Crystal record: Mg2Zr2PdPtIn2 (P-4m2)

Mg2Zr2PdPtIn2 was derived from MgZrPdZn (F-43m) by replacing Zn by In, then replacing 50% of the Pd by Au in an ordered pattern, then replacing Au by Pt.

r2SCAN: meta-GGA DFT (VASP), gave the structure
PBEsol: plane-wave DFT (VASP), relaxed for itself
SevenNet-l3i5: machine-learned potential, relaxed for itself
SCAN+rVV10: meta-GGA DFT (VASP), relaxed for itself

Computing times, on virtual CPUs of a shared AMD EPYC server
Method | k-points | One run
r2SCAN (VASP) | 8×8×6 | not given
PBEsol (VASP) | 8×8×6 | not given
r2SCAN+rVV10 (VASP) | 8×8×6 | not given
SCAN+rVV10 (VASP) | 8×8×6 | not given
SevenNet-l3i5 | n/a | under 1 s on 1 CPU
PBEsol+DMFT (w2dynamics) | 8×8×6 | 9.5 min on 8 CPUs
One run is the wall time to compute the 8-atom cell from scratch, at fixed geometry with those k-points, plus any analysis of its bands, orbitals and charges, which differs between methods. DMFT's k-points and times are for primitive cells, which can have fewer atoms, and one run covers its bands and all the iterations of its loop.

Optical values are for the mean permittivity over polarisations, from direct transitions, broadened by 0.1 eV or more, and lack excitons, local fields and phonons. They have a k-mesh of their own (12×12×10), which can leave them a few per cent off. Free electrons have Gaussian fillings of 0.2 eV here, and an assumed damping of 0.1 eV. In tests on known metals, the reflectance of orange or red light was typically 5 points off, but up to 30 in coloured ones such as copper and gold. In tests on known crystals, the index and extinction at 193 nm were typically 0.1 off, and at times 0.6. SCAN+rVV10 is the meta-GGA SCAN with nonlocal correlation for dispersion forces. The density of states is a broadened average over interpolated bands, and can be 20% or more from the value at the Fermi level itself.

data_Mg2Zr2PdPtIn2
_symmetry_space_group_name_H-M 'P-4m2'
_symmetry_Int_Tables_number 115
_cell_length_a 4.783
_cell_length_b 4.783
_cell_length_c 6.718
_cell_angle_alpha 90
_cell_angle_beta 90
_cell_angle_gamma 90
loop_
_atom_site_label
_atom_site_fract_x
_atom_site_fract_y
_atom_site_fract_z
Mg1 0 0.5 0.2517
In1 0 0 0.5
In2 0.5 0.5 0
Zr1 0.5 0 0.2457
Pt1 0 0 0
Pd1 0.5 0.5 0.5

At 0 K, SevenNet-l3i5 finds it unstable, with imaginary vibration at the zone centre (down to 43i cm⁻¹).

Property | r2SCAN | PBEsol | SevenNet-l3i5 | SCAN+rVV10
Formation energy (eV/atom) | −0.557 | −0.512 | −0.478 | −0.663
Volume per atom (Å³) | 19.21 | 18.81 | 19.74 | 18.71
Reflectance at 589 nm (%) | 44.7 | 46.9 | n/a | 44.9
Refractive index at 589 nm | 2.64 | 2.84 | n/a | 2.60
Extinction coefficient at 193 nm | 2.25 | 2.46 | n/a | 2.11
Density of states at E_F (states/eV per atom) | 0.34 | 0.37 | n/a | 0.33

It has no band gap in r2SCAN. Dynamical mean-field theory (PBEsol+DMFT in w2dynamics; U = 5.1 eV and J = 0.7 eV on Pd d) describes the paramagnet at 600 K. Such results depend on U and J. The paramagnet is a Fermi liquid. It has a mass enhancement of 1.0 and no large unscreened d moment.